Relaxed structures: Ta6TiC7

The amount of Mo in Ta6TiC7 was varied, by putting it in place of one Ta atom (site 3 of 3) in cells of 42 and 14 atoms. In each cell the atoms and the lattice relaxed.

Ta6TiC7 (R-3m), relaxed in HSEsol:
{"group": "R-3m", "cell": {"a": 3.118, "c": 53.411}, "sites": [["C", "3a", 0, 0, 0], ["C", "6c", 0, 0, 0.1437], ["C", "6c", 0, 0, 0.2854], ["C", "6c", 0, 0, 0.4293], ["Ta", "6c", 0, 0, 0.072], ["Ta", "6c", 0, 0, 0.2133], ["Ta", "6c", 0, 0, 0.3574], ["Ti", "3b", 0, 0, 0.5]]}

Mo substituting for Ta (site 3 of 3) in Ta6TiC7 (R-3m), 5.56% Mo, relaxed in r2SCAN:
42
Lattice="4.7128 -2.721 -0.0014 4.7135 2.7221 -0.0007 -1.575 0.9093 17.9289" pbc="T T T"
C 0.019 0.011 0.003
C 3.142 -0.022 0.002
C 6.265 0.012 0.002
Ta 4.713 -0.905 1.29
Mo 3.143 1.814 1.297
Ta 6.283 1.814 1.29
C 3.141 -1.789 2.575
C 1.549 0.896 2.576
C 4.733 0.896 2.575
Ta 6.304 -0.011 3.85
Ta 3.141 0.029 3.852
Ta 4.689 2.709 3.852
C 1.57 -0.906 5.146
C 4.712 -0.906 5.145
C 3.14 1.816 5.143
Ta 1.582 0.915 6.45
Ta 7.854 0.895 6.448
Ta 4.701 0.915 6.451
C 0.001 0.002 7.714
C 3.14 -0.001 7.713
C 6.28 0.003 7.712
Ti 1.569 -0.904 8.953
Ti 4.709 -0.906 8.952
Ti 3.14 1.816 8.97
C 3.141 -1.813 10.21
C 1.569 0.908 10.211
C 4.71 0.91 10.211
Ta 0.001 0.004 11.478
Ta 3.139 -0.003 11.477
Ta 6.279 0.004 11.466
C 1.569 -0.902 12.774
C 4.708 -0.907 12.774
C 3.142 1.815 12.775
Ta 1.568 0.92 14.068
Ta 4.722 0.903 14.065
Ta 7.842 0.905 14.066
C -0.004 0.002 15.361
C 3.139 0.003 15.36
C 6.282 0.002 15.366
Ta 4.731 -0.892 16.65
Ta 3.118 1.829 16.651
Ta 6.28 1.792 16.65

Mo substituting for Ta (site 3 of 3) in Ta6TiC7 (R-3m), 5.56% Mo, relaxed in PBEsol:
42
Lattice="4.6876 -2.7064 -0.002 4.6878 2.7067 -0.001 -1.5683 0.9054 17.8256" pbc="T T T"
C 0.011 0.007 0.008
C 3.125 -0.013 0.007
C 6.24 0.006 0.006
Ta 4.688 -0.901 1.283
Mo 3.125 1.805 1.291
Ta 6.249 1.804 1.283
C 3.124 -1.789 2.557
C 1.549 0.896 2.558
C 4.699 0.896 2.557
Ta 3.124 0.02 3.832
Ta 6.263 -0.007 3.83
Ta 4.67 2.698 3.832
C 1.561 -0.901 5.121
C 4.686 -0.901 5.12
C 3.123 1.806 5.116
Ta 1.568 0.908 6.417
Ta 4.679 0.907 6.417
Ta 7.811 0.895 6.415
C -0.001 0.003 7.678
C 3.122 0 7.677
C 6.246 0.003 7.676
Ti 1.559 -0.899 8.903
Ti 4.684 -0.901 8.902
Ti 3.122 1.806 8.914
C 3.123 -1.802 10.141
C 1.559 0.903 10.142
C 4.684 0.905 10.141
Ta -0.001 0.003 11.405
Ta 3.122 0 11.404
Ta 6.245 0.003 11.398
C 1.559 -0.898 12.696
C 4.682 -0.901 12.695
C 3.123 1.806 12.696
Ta 1.558 0.912 13.984
Ta 4.691 0.9 13.982
Ta 7.802 0.901 13.982
C -0.005 0.003 15.271
C 3.12 0.003 15.27
C 6.246 0.002 15.274
Ta 4.698 -0.89 16.552
Ta 3.105 1.816 16.554
Ta 6.245 1.789 16.552

Mo substituting for Ta (site 3 of 3) in Ta6TiC7 (R-3m), 5.56% Mo, relaxed in HSE06:
42
Lattice="4.6961 -2.7113 -0.0007 4.6971 2.7129 -0.0004 -1.5674 0.9049 17.861" pbc="T T T"
C 0.024 0.014 0.004
C 3.131 -0.027 0.003
C 6.238 0.015 0.004
Ta 4.695 -0.902 1.292
Mo 3.131 1.809 1.262
Ta 6.261 1.809 1.292
C 3.13 -1.784 2.564
C 1.545 0.893 2.565
C 4.716 0.894 2.565
Ta 3.132 0.036 3.842
Ta 6.291 -0.015 3.839
Ta 4.667 2.695 3.842
C 1.565 -0.904 5.127
C 4.696 -0.903 5.127
C 3.131 1.809 5.127
Ta 1.582 0.915 6.421
Ta 4.68 0.915 6.423
Ta 7.827 0.886 6.42
C 0.002 0.002 7.695
C 3.13 -0.003 7.694
C 6.258 0.004 7.693
Ti 1.564 -0.901 8.917
Ti 4.693 -0.904 8.916
Ti 3.13 1.809 8.943
C 3.131 -1.808 10.162
C 1.566 0.904 10.162
C 4.694 0.907 10.163
Ta 0.005 0.004 11.439
Ta 3.13 -0.006 11.439
Ta 6.257 0.004 11.425
C 1.564 -0.899 12.724
C 4.692 -0.905 12.723
C 3.133 1.808 12.725
Ta 1.562 0.92 14.011
Ta 4.71 0.897 14.007
Ta 7.812 0.901 14.01
C 3.13 0.002 15.302
C 6.262 0.001 15.314
C 4.695 2.714 15.302
Ta 4.717 -0.889 16.595
Ta 3.11 1.821 16.596
Ta 6.26 1.784 16.595

Mo substituting for Ta (site 3 of 3) in Ta6TiC7 (R-3m), 5.56% Mo, relaxed in HSEsol:
42
Lattice="4.6722 -2.6975 -0.0011 4.673 2.6989 -0.0006 -1.5605 0.901 17.7696" pbc="T T T"
C 0.021 0.012 0.005
C 3.115 -0.024 0.004
C 6.209 0.013 0.004
Ta 4.672 -0.897 1.284
Mo 3.115 1.8 1.26
Ta 6.228 1.799 1.284
C 3.114 -1.777 2.551
C 1.539 0.89 2.551
C 4.69 0.89 2.551
Ta 3.115 0.033 3.823
Ta 6.256 -0.014 3.82
Ta 4.645 2.682 3.823
C 1.557 -0.899 5.103
C 4.672 -0.898 5.103
C 3.114 1.8 5.102
Ta 1.572 0.909 6.39
Ta 4.657 0.909 6.391
Ta 7.787 0.883 6.389
C 0.002 0.002 7.659
C 3.114 -0.002 7.658
C 6.225 0.004 7.657
Ti 1.556 -0.896 8.872
Ti 4.669 -0.899 8.871
Ti 3.114 1.8 8.894
C 3.114 -1.798 10.106
C 1.557 0.9 10.106
C 4.669 0.902 10.106
Ta 0.004 0.004 11.377
Ta 3.113 -0.005 11.377
Ta 6.225 0.004 11.366
C 1.556 -0.894 12.657
C 4.667 -0.9 12.656
C 3.116 1.799 12.658
Ta 1.553 0.914 13.938
Ta 4.683 0.894 13.935
Ta 7.773 0.897 13.937
C -0.003 0.001 15.223
C 3.112 0.002 15.222
C 6.229 0.002 15.233
Ta 4.69 -0.885 16.509
Ta 3.095 1.811 16.509
Ta 6.227 1.778 16.509

Mo substituting for Ta (site 3 of 3) in Ta6TiC7 (R-3m), 16.7% Mo, relaxed in r2SCAN:
14
Lattice="-3.1338 0 0 1.5669 -2.7139 0 1.5669 0.9046 17.8984" pbc="T T T"
C 0 0 0.02
Mo -1.567 -0.905 1.29
C 0 -1.809 2.555
Ta 0 0 3.822
C -1.567 -0.905 5.114
Ta 0 -1.809 6.426
C 0 0 7.692
Ti -1.567 -0.905 8.94
C 0 -1.809 10.193
Ta 0 0 11.461
C 1.567 -0.905 12.763
Ta 0 -1.809 14.056
C 0 0 15.361
Ta 1.567 -0.905 16.648

Mo substituting for Ta (site 3 of 3) in Ta6TiC7 (R-3m), 16.7% Mo, relaxed in PBEsol:
14
Lattice="-3.1162 0 0 1.5581 -2.6987 0 1.5581 0.8996 17.7952" pbc="T T T"
C 0 0 0.032
Mo -1.558 -0.9 1.284
C 0 -1.799 2.531
Ta 0 0 3.803
C -1.558 -0.9 5.087
Ta 0 -1.799 6.39
C 0 0 7.656
Ti -1.558 -0.9 8.888
C 0 -1.799 10.123
Ta 0 0 11.39
C 1.558 -0.9 12.686
Ta 0 -1.799 13.976
C 0 0 15.272
Ta 1.558 -0.9 16.552

Mo substituting for Ta (site 3 of 3) in Ta6TiC7 (R-3m), 16.7% Mo, relaxed in HSE06:
14
Lattice="-3.1253 0 0 1.5627 -2.7066 0 1.5627 0.9022 17.7851" pbc="T T T"
C 0 0 0.029
Mo -1.563 -0.902 1.283
C 0 -1.804 2.531
Ta 0 0 3.775
C -1.563 -0.902 5.073
Ta 0 -1.804 6.382
C 0 0 7.648
Ti -1.563 -0.902 8.881
C 0 -1.804 10.119
Ta 0 0 11.394
C 1.563 -0.902 12.684
Ta 0 -1.804 13.965
C 0 0 15.275
Ta 1.563 -0.902 16.564

Mo substituting for Ta (site 3 of 3) in Ta6TiC7 (R-3m), 16.7% Mo, relaxed in HSEsol:
14
Lattice="-3.1097 0 0 1.5548 -2.693 0 1.5548 0.8977 17.6924" pbc="T T T"
C 0 0 0.032
Mo -1.555 -0.898 1.276
C 0 -1.795 2.516
Ta 0 0 3.758
C -1.555 -0.898 5.048
Ta 0 -1.795 6.35
C 0 0 7.611
Ti -1.555 -0.898 8.835
C 0 -1.795 10.063
Ta 0 0 11.332
C 1.555 -0.898 12.617
Ta 0 -1.795 13.892
C 0 0 15.195
Ta 1.555 -0.898 16.476
